Relaxed structures: TaP

In TaP, one P atom in 18 was replaced by B, Br or Bi. All runs used one cell of 36 atoms, in which the atoms and the lattice relaxed.

B substituting for P in TaP (I41md), 1 in 18, relaxed in r2SCAN:
{"group": "Imm2", "cell": {"a": 9.943, "b": 9.949, "c": 11.343}, "sites": [["B", "2a", 0, 0, 0.9184], ["P", "2b", 0, 0.5, 0.6665], ["P", "4c", 0.1668, 0.5, 0.4179], ["P", "4c", 0.1671, 0, 0.1647], ["P", "4d", 0, 0.1647, 0.6672], ["P", "4d", 0, 0.3329, 0.9164], ["P", "8e", 0.1669, 0.3325, 0.1675], ["P", "8e", 0.1682, 0.1675, 0.4154], ["Ta", "2a", 0, 0, 0.3326], ["Ta", "2b", 0, 0.5, 0.0832], ["Ta", "4c", 0.1663, 0.5, 0.8332], ["Ta", "4c", 0.1676, 0, 0.5824], ["Ta", "4d", 0, 0.162, 0.0778], ["Ta", "4d", 0, 0.3337, 0.3334], ["Ta", "8e", 0.162, 0.1599, 0.8366], ["Ta", "8e", 0.1663, 0.3327, 0.5832]]}

B substituting for P in TaP (I41md), 1 in 18, relaxed in PBEsol:
{"group": "Imm2", "cell": {"a": 9.9, "b": 9.906, "c": 11.226}, "sites": [["B", "2a", 0, 0, 0.7482], ["P", "2b", 0, 0.5, 0.5004], ["P", "4c", 0.1645, 0, 0.9998], ["P", "4c", 0.1672, 0.5, 0.2506], ["P", "4d", 0, 0.167, 0.5022], ["P", "4d", 0, 0.3333, 0.7489], ["P", "8e", 0.1676, 0.3331, 0.9993], ["P", "8e", 0.1677, 0.1684, 0.2516], ["Ta", "2a", 0, 0, 0.3337], ["Ta", "2b", 0, 0.5, 0.0832], ["Ta", "4c", 0.1623, 0, 0.5883], ["Ta", "4c", 0.1664, 0.5, 0.833], ["Ta", "4d", 0, 0.1677, 0.0842], ["Ta", "4d", 0, 0.3337, 0.3334], ["Ta", "8e", 0.16, 0.1621, 0.83], ["Ta", "8e", 0.1673, 0.3338, 0.583]]}

Br substituting for P in TaP (I41md), 1 in 18, relaxed in r2SCAN:
{"group": "Imm2", "cell": {"a": 9.984, "b": 10.026, "c": 11.398}, "sites": [["Br", "2a", 0, 0, 0.9148], ["P", "2b", 0, 0.5, 0.666], ["P", "4c", 0.165, 0, 0.1676], ["P", "4c", 0.1672, 0.5, 0.415], ["P", "4d", 0, 0.1689, 0.6661], ["P", "4d", 0, 0.3334, 0.9166], ["P", "8e", 0.1653, 0.166, 0.4173], ["P", "8e", 0.1665, 0.3339, 0.1657], ["Ta", "2a", 0, 0, 0.3349], ["Ta", "2b", 0, 0.5, 0.0834], ["Ta", "4c", 0.1659, 0, 0.5845], ["Ta", "4c", 0.1669, 0.5, 0.8336], ["Ta", "4d", 0, 0.1713, 0.088], ["Ta", "4d", 0, 0.3332, 0.3332], ["Ta", "8e", 0.1675, 0.3341, 0.5832], ["Ta", "8e", 0.1715, 0.1731, 0.831]]}

Br substituting for P in TaP (I41md), 1 in 18, relaxed in PBEsol:
{"group": "Imm2", "cell": {"a": 9.937, "b": 9.975, "c": 11.289}, "sites": [["Br", "2a", 0, 0, 0.9145], ["P", "2b", 0, 0.5, 0.6659], ["P", "4c", 0.1653, 0, 0.1676], ["P", "4c", 0.167, 0.5, 0.4148], ["P", "4d", 0, 0.1691, 0.6657], ["P", "4d", 0, 0.3334, 0.9165], ["P", "8e", 0.1654, 0.166, 0.4172], ["P", "8e", 0.1665, 0.3339, 0.1654], ["Ta", "2a", 0, 0, 0.3351], ["Ta", "2b", 0, 0.5, 0.0836], ["Ta", "4c", 0.1658, 0, 0.5848], ["Ta", "4c", 0.1669, 0.5, 0.8339], ["Ta", "4d", 0, 0.1704, 0.0878], ["Ta", "4d", 0, 0.3331, 0.3333], ["Ta", "8e", 0.1676, 0.3342, 0.5834], ["Ta", "8e", 0.1709, 0.1725, 0.8314]]}

Bi substituting for P in TaP (I41md), 1 in 18, relaxed in r2SCAN:
{"group": "Imm2", "cell": {"a": 10.02, "b": 10.067, "c": 11.507}, "sites": [["Bi", "2a", 0, 0, 0.9139], ["P", "2b", 0, 0.5, 0.666], ["P", "4c", 0.1652, 0, 0.1675], ["P", "4c", 0.168, 0.5, 0.4141], ["P", "4d", 0, 0.1704, 0.6679], ["P", "4d", 0, 0.3345, 0.917], ["P", "8e", 0.163, 0.1644, 0.4186], ["P", "8e", 0.1672, 0.3358, 0.1651], ["Ta", "2a", 0, 0, 0.3341], ["Ta", "2b", 0, 0.5, 0.0827], ["Ta", "4c", 0.1642, 0, 0.5845], ["Ta", "4c", 0.1671, 0.5, 0.8339], ["Ta", "4d", 0, 0.1762, 0.0914], ["Ta", "4d", 0, 0.3336, 0.3332], ["Ta", "8e", 0.1673, 0.3345, 0.5825], ["Ta", "8e", 0.176, 0.1795, 0.8294]]}

Bi substituting for P in TaP (I41md), 1 in 18, relaxed in PBEsol:
{"group": "Imm2", "cell": {"a": 9.974, "b": 10.05, "c": 11.356}, "sites": [["Bi", "2a", 0, 0, 0.9128], ["P", "2b", 0, 0.5, 0.6659], ["P", "4c", 0.1648, 0, 0.1669], ["P", "4c", 0.1684, 0.5, 0.4137], ["P", "4d", 0, 0.1709, 0.6679], ["P", "4d", 0, 0.3347, 0.9167], ["P", "8e", 0.1626, 0.1642, 0.4186], ["P", "8e", 0.1671, 0.336, 0.1646], ["Ta", "2a", 0, 0, 0.334], ["Ta", "2b", 0, 0.5, 0.083], ["Ta", "4c", 0.1638, 0, 0.5855], ["Ta", "4c", 0.1675, 0.5, 0.8339], ["Ta", "4d", 0, 0.176, 0.0917], ["Ta", "4d", 0, 0.3338, 0.3333], ["Ta", "8e", 0.1675, 0.3346, 0.5829], ["Ta", "8e", 0.176, 0.1799, 0.8295]]}
